Relaxed structures: Hf2Ta3C5

The amount of N in Hf2Ta3C5 was varied, by putting it in place of one C atom (site 2 of 3) in cells of 30 and 10 atoms. In each cell the atoms and the lattice relaxed.

N substituting for C (site 2 of 3) in Hf2Ta3C5 (R-3m), 6.67% N, relaxed in PBEsol:
30
Lattice="0 -5.5068 0.0005 -4.769 2.7534 -0.0011 1.5875 -0.9165 -12.9889" pbc="T T T"
C -3.18 -3.669 -12.979
C -0.002 -3.672 -12.979
C -1.594 -0.915 -12.98
Ta -0.002 -5.452 -11.743
Ta -1.638 -2.779 -11.744
Ta -3.136 -0.025 -11.743
C -3.181 -1.835 -10.459
N -0.002 -1.835 -10.46
C -1.591 0.919 -10.459
Hf -3.172 -3.666 -9.099
Hf -0.001 -3.68 -9.098
Hf -1.599 -0.912 -9.1
C -1.591 -2.753 -7.769
C -3.179 0 -7.769
C -0.001 0.001 -7.769
Ta -3.179 -1.834 -6.495
Ta -0.003 -1.834 -6.511
Ta -1.591 0.917 -6.495
C -3.178 -3.67 -5.235
C -0.001 -3.673 -5.234
C -1.593 -0.916 -5.229
Hf -1.589 -2.749 -3.887
Hf -3.178 -0.001 -3.887
Hf -0.004 -0.003 -3.887
C -1.59 -4.584 -2.521
C -3.184 -1.838 -2.521
C 0.003 -1.838 -2.524
Ta 0 -3.67 -1.268
Ta -3.18 1.835 -1.269
Ta -1.589 -0.918 -1.213

N substituting for C (site 2 of 3) in Hf2Ta3C5 (R-3m), 20% N, relaxed in PBEsol:
10
Lattice="-1.5875 2.7496 0 1.5875 2.7496 0 -1.5875 -0.9165 -12.9418" pbc="T T T"
C 0 1.833 -12.917
Ta -1.587 2.75 -11.721
N -1.587 0.917 -10.411
Hf 0 1.833 -9.052
C -1.587 2.75 -7.762
Ta -1.587 0.917 -6.491
C 0 1.833 -5.216
Hf -1.587 2.75 -3.875
C 0 3.666 -2.51
Ta 0 1.833 -1.225
